Relaxed structures: Ti3SiC

In Ti3SiC, one Ti atom in 18 (14-fold site) was replaced by Mn, Zr or Mo. All runs used one cell of 30 atoms, in which the atoms and the lattice relaxed.

Ti3SiC (Cmcm), relaxed in PBEsol:
{"group": "Cmcm", "cell": {"a": 3.12, "b": 10.337, "c": 8.201}, "sites": [["C", "4a", 0, 0, 0], ["Si", "4c", 0, 0.2499, 0.75], ["Ti", "4c", 0, 0.0475, 0.25], ["Ti", "8f", 0, 0.3692, 0.0447]]}

Ti3SiC (Cmcm), relaxed in HISS:
{"group": "Cmcm", "cell": {"a": 3.106, "b": 10.379, "c": 8.156}, "sites": [["C", "4a", 0, 0, 0], ["Si", "4c", 0, 0.2507, 0.75], ["Ti", "4c", 0, 0.0486, 0.25], ["Ti", "8f", 0, 0.3696, 0.045]]}

Mn substituting for Ti (14-fold site) in Ti3SiC (Cmcm), 1 in 18, spin-polarized, relaxed in PBEsol:
{"group": "Amm2", "cell": {"a": 8.098, "b": 9.323, "c": 10.382}, "sites": [["C", "4c", 0.2417, 0, 0.3336], ["C", "8f", 0.2494, 0.1679, 0.8337], ["Mn", "2a", 0, 0, 0.3815], ["Si", "2a", 0, 0, 0.0784], ["Si", "2b", 0.5, 0, 0.5833], ["Si", "4d", 0, 0.1575, 0.5769], ["Si", "4e", 0.5, 0.1682, 0.0853], ["Ti", "2b", 0.5, 0, 0.2867], ["Ti", "4c", 0.2048, 0, 0.705], ["Ti", "4c", 0.2961, 0, 0.9657], ["Ti", "4d", 0, 0.1662, 0.884], ["Ti", "4e", 0.5, 0.1653, 0.7856], ["Ti", "8f", 0.1986, 0.1673, 0.2021], ["Ti", "8f", 0.2929, 0.1655, 0.4636]]}

Mn substituting for Ti (14-fold site) in Ti3SiC (Cmcm), 1 in 18, spin-polarized, relaxed in HSE06 (doubtful):
{"group": "Amm2", "cell": {"a": 8.175, "b": 9.321, "c": 10.471}, "sites": [["C", "4c", 0.2477, 0, 0.3329], ["C", "8f", 0.2495, 0.1687, 0.8343], ["Mn", "2a", 0, 0, 0.375], ["Si", "2a", 0, 0, 0.0761], ["Si", "2b", 0.5, 0, 0.586], ["Si", "4d", 0, 0.1618, 0.5834], ["Si", "4e", 0.5, 0.1693, 0.0843], ["Ti", "2b", 0.5, 0, 0.2824], ["Ti", "4c", 0.2056, 0, 0.707], ["Ti", "4c", 0.2964, 0, 0.9648], ["Ti", "4d", 0, 0.1686, 0.8825], ["Ti", "4e", 0.5, 0.1671, 0.7871], ["Ti", "8f", 0.2041, 0.1663, 0.2018], ["Ti", "8f", 0.2937, 0.1644, 0.463]]}

Mn substituting for Ti (14-fold site) in Ti3SiC (Cmcm), 1 in 18, spin-polarized, relaxed in HISS (doubtful):
{"group": "Amm2", "cell": {"a": 8.154, "b": 9.282, "c": 10.437}, "sites": [["C", "4c", 0.2492, 0, 0.3327], ["C", "8f", 0.2495, 0.1688, 0.8343], ["Mn", "2a", 0, 0, 0.375], ["Si", "2a", 0, 0, 0.0755], ["Si", "2b", 0.5, 0, 0.5865], ["Si", "4d", 0, 0.1629, 0.5843], ["Si", "4e", 0.5, 0.1696, 0.0844], ["Ti", "2b", 0.5, 0, 0.2812], ["Ti", "4c", 0.2059, 0, 0.7069], ["Ti", "4c", 0.2966, 0, 0.965], ["Ti", "4d", 0, 0.1685, 0.8824], ["Ti", "4e", 0.5, 0.1666, 0.787], ["Ti", "8f", 0.2052, 0.1661, 0.2017], ["Ti", "8f", 0.294, 0.1643, 0.4631]]}

Zr substituting for Ti (14-fold site) in Ti3SiC (Cmcm), 1 in 18, relaxed in PBEsol:
{"group": "Amm2", "cell": {"a": 8.281, "b": 9.4, "c": 10.346}, "sites": [["C", "4c", 0.2588, 0, 0.3328], ["C", "8f", 0.2504, 0.1664, 0.8328], ["Si", "2a", 0, 0, 0.0845], ["Si", "2b", 0.5, 0, 0.5836], ["Si", "4d", 0, 0.1744, 0.5886], ["Si", "4e", 0.5, 0.1655, 0.0822], ["Ti", "2b", 0.5, 0, 0.2841], ["Ti", "4c", 0.2045, 0, 0.7012], ["Ti", "4c", 0.2942, 0, 0.9628], ["Ti", "4d", 0, 0.1641, 0.8789], ["Ti", "4e", 0.5, 0.1659, 0.7853], ["Ti", "8f", 0.21, 0.1663, 0.2026], ["Ti", "8f", 0.2976, 0.1683, 0.4643], ["Zr", "2a", 0, 0, 0.385]]}

Zr substituting for Ti (14-fold site) in Ti3SiC (Cmcm), 1 in 18, relaxed in HSE06:
{"group": "Amm2", "cell": {"a": 8.285, "b": 9.393, "c": 10.421}, "sites": [["C", "4c", 0.2591, 0, 0.3327], ["C", "8f", 0.2505, 0.1664, 0.8329], ["Si", "2a", 0, 0, 0.0841], ["Si", "2b", 0.5, 0, 0.5843], ["Si", "4d", 0, 0.175, 0.5879], ["Si", "4e", 0.5, 0.1656, 0.0828], ["Ti", "2b", 0.5, 0, 0.2839], ["Ti", "4c", 0.2041, 0, 0.7016], ["Ti", "4c", 0.2945, 0, 0.962], ["Ti", "4d", 0, 0.1637, 0.8791], ["Ti", "4e", 0.5, 0.166, 0.7848], ["Ti", "8f", 0.2097, 0.1664, 0.2033], ["Ti", "8f", 0.298, 0.1682, 0.4638], ["Zr", "2a", 0, 0, 0.3858]]}

Zr substituting for Ti (14-fold site) in Ti3SiC (Cmcm), 1 in 18, relaxed in HISS:
{"group": "Amm2", "cell": {"a": 8.245, "b": 9.353, "c": 10.389}, "sites": [["C", "4c", 0.2595, 0, 0.3327], ["C", "8f", 0.2504, 0.1664, 0.8329], ["Si", "2a", 0, 0, 0.0839], ["Si", "2b", 0.5, 0, 0.5846], ["Si", "4d", 0, 0.1754, 0.588], ["Si", "4e", 0.5, 0.1656, 0.0829], ["Ti", "2b", 0.5, 0, 0.2835], ["Ti", "4c", 0.2041, 0, 0.7013], ["Ti", "4c", 0.2945, 0, 0.962], ["Ti", "4d", 0, 0.1638, 0.8794], ["Ti", "4e", 0.5, 0.1661, 0.7844], ["Ti", "8f", 0.2099, 0.1663, 0.2032], ["Ti", "8f", 0.2979, 0.1682, 0.464], ["Zr", "2a", 0, 0, 0.3863]]}

Mo substituting for Ti (14-fold site) in Ti3SiC (Cmcm), 1 in 18, relaxed in PBEsol:
{"group": "Amm2", "cell": {"a": 8.156, "b": 9.414, "c": 10.284}, "sites": [["C", "4c", 0.2497, 0, 0.3345], ["C", "8f", 0.2502, 0.1665, 0.8324], ["Mo", "2a", 0, 0, 0.3896], ["Si", "2a", 0, 0, 0.0818], ["Si", "2b", 0.5, 0, 0.5815], ["Si", "4d", 0, 0.1684, 0.5811], ["Si", "4e", 0.5, 0.1656, 0.0843], ["Ti", "2b", 0.5, 0, 0.2871], ["Ti", "4c", 0.2034, 0, 0.7005], ["Ti", "4c", 0.2949, 0, 0.9646], ["Ti", "4d", 0, 0.1635, 0.8809], ["Ti", "4e", 0.5, 0.1641, 0.7836], ["Ti", "8f", 0.2016, 0.1664, 0.2032], ["Ti", "8f", 0.2951, 0.1685, 0.4647]]}

Mo substituting for Ti (14-fold site) in Ti3SiC (Cmcm), 1 in 18, relaxed in HSE06:
{"group": "Amm2", "cell": {"a": 8.146, "b": 9.423, "c": 10.354}, "sites": [["C", "4c", 0.2497, 0, 0.3346], ["C", "8f", 0.2502, 0.1672, 0.8322], ["Mo", "2a", 0, 0, 0.3927], ["Si", "2a", 0, 0, 0.0813], ["Si", "2b", 0.5, 0, 0.5814], ["Si", "4d", 0, 0.1693, 0.5801], ["Si", "4e", 0.5, 0.1657, 0.0851], ["Ti", "2b", 0.5, 0, 0.2871], ["Ti", "4c", 0.2025, 0, 0.7009], ["Ti", "4c", 0.2954, 0, 0.9642], ["Ti", "4d", 0, 0.1607, 0.8813], ["Ti", "4e", 0.5, 0.1623, 0.7829], ["Ti", "8f", 0.2008, 0.1663, 0.2038], ["Ti", "8f", 0.2949, 0.1689, 0.464]]}

Mo substituting for Ti (14-fold site) in Ti3SiC (Cmcm), 1 in 18, relaxed in HISS:
{"group": "Amm2", "cell": {"a": 8.107, "b": 9.387, "c": 10.322}, "sites": [["C", "4c", 0.2496, 0, 0.3347], ["C", "8f", 0.2502, 0.1673, 0.832], ["Mo", "2a", 0, 0, 0.3942], ["Si", "2a", 0, 0, 0.0812], ["Si", "2b", 0.5, 0, 0.5814], ["Si", "4d", 0, 0.1699, 0.5801], ["Si", "4e", 0.5, 0.1655, 0.0854], ["Ti", "2b", 0.5, 0, 0.2872], ["Ti", "4c", 0.2024, 0, 0.7004], ["Ti", "4c", 0.2953, 0, 0.9641], ["Ti", "4d", 0, 0.1601, 0.8814], ["Ti", "4e", 0.5, 0.1621, 0.7826], ["Ti", "8f", 0.2009, 0.1662, 0.2037], ["Ti", "8f", 0.2948, 0.169, 0.4641]]}
